Computed properties of Cd3Hg4S4Se3 (R3m)

This crystal was derived from Cd3Zn4S4Se3 (R3m; itself made from ZnS by substitution) by replacing Zn by Hg.

Structure relaxed by PBEsol in the program VASP. Relaxed separately: the machine-learned potential SevenNet-l3i5+D3(BJ).

Computing times, on virtual CPUs of a shared server
Method | k-points | One run
PBEsol (VASP) | 7×7×7 | 3.1 min on 6 CPUs
r2SCAN+rVV10 (VASP) | 7×7×7 | 43 min on 16 CPUs
SevenNet-l3i5+D3(BJ) | n/a | under 1 s on 1 CPU
One run is the wall time to compute the 14-atom cell from scratch, at fixed geometry with those k-points, plus any analysis of its bands, orbitals and charges, which differs between methods.

The formation energy's elemental references include the S8 molecule.

The crystal is trigonal (R3m). Its primitive cell in extended XYZ format, in Å:
14
Lattice="2.1119 3.6579 0 -2.1119 3.6579 0 0 -2.4386 24.163" pbc="T T T"
S 0 4.877 21.599
S 0 2.439 14.671
S 0 0 7.733
S 0 4.877 0.802
Hg 0 4.877 24.161
Hg 0 2.439 17.206
Hg 0 4.877 13.868
Hg 0 4.877 3.338
Se 0 0 18.197
Se 0 4.877 11.208
Se 0 2.439 4.327
Cd 0 0 20.842
Cd 0 0 10.261
Cd 0 2.439 6.969

Method | Formation energy (eV/atom) | Volume per atom (Å³) | Bulk modulus (GPa)
PBEsol | −0.351 | 26.67 | n/a
SevenNet-l3i5+D3(BJ) | −0.374 | 27.22 | 53

It has no band gap in PBEsol.

At 0 K, SevenNet-l3i5+D3(BJ) finds no imaginary vibration in a supercell of 56 atoms.